Ag2ZnPbS4 (I-42m)

This crystal was modelled from Ag2ZnSnS4 (I-42m) by replacing Sn by Pb.

Method
VASP relaxed the cell in r2SCAN, with PBE PAW potentials (S, Zn, Ag, Pb_d), a 500 eV cutoff, Gaussian smearing of 0.1 eV. A copy was also relaxed with PBE (VASP) and the machine-learned potential SevenNet-0.

Computing times, on virtual CPUs of a shared server
Method | k-points | One run
r2SCAN (VASP) | 7×7×7 | not given
r2SCAN (GPAW) | 7×7×7 | 3.6 min on 8 CPUs
PBE (VASP) | 7×7×7 | not given
MS2 (GPAW) | 7×7×7 | 6.2 min on 8 CPUs
SevenNet-0 | n/a | under 1 s on 1 CPU
One run is the wall time to compute the 8-atom cell from scratch, at fixed geometry with those k-points, plus any analysis of its bands, orbitals and charges, which differs between methods.

The density of states is a broadened average over interpolated bands, and can be 20% or more from the value at the Fermi level itself. The orbitals' densities at the program's own Fermi level add up to more than the r2SCAN density of states. Two such values in three are over 10% too low, and some by half. The formation energy's elemental references include the S8 molecule.

Structure
{"space_group": "I-42m (No. 121)", "abc_angstrom": [5.593, 5.593, 12.089], "angles": [90, 90, 90], "sites": [["S", "8i", 0.266, 0.266, 0.3803], ["Zn", "2a", 0, 0, 0], ["Ag", "4d", 0, 0.5, 0.25], ["Pb", "2b", 0, 0, 0.5]]}

Stability
At 0 K, SevenNet-0 finds no imaginary vibration in a supercell of 64 atoms.

Properties
Property | Method and value
Formation energy (eV/atom) | r2SCAN gives −0.362, PBE gives −0.258, SevenNet-0 gives −0.261
Volume per atom (Å³) | r2SCAN gives 23.63, PBE gives 24.36, SevenNet-0 gives 24.34
Bulk modulus (GPa) | SevenNet-0 gives 57
Density of states at E_F (states/eV per atom) | r2SCAN gives 0.10, PBE gives 0.25

It has no band gap in r2SCAN, and the states at the Fermi level are mainly S p and Ag d.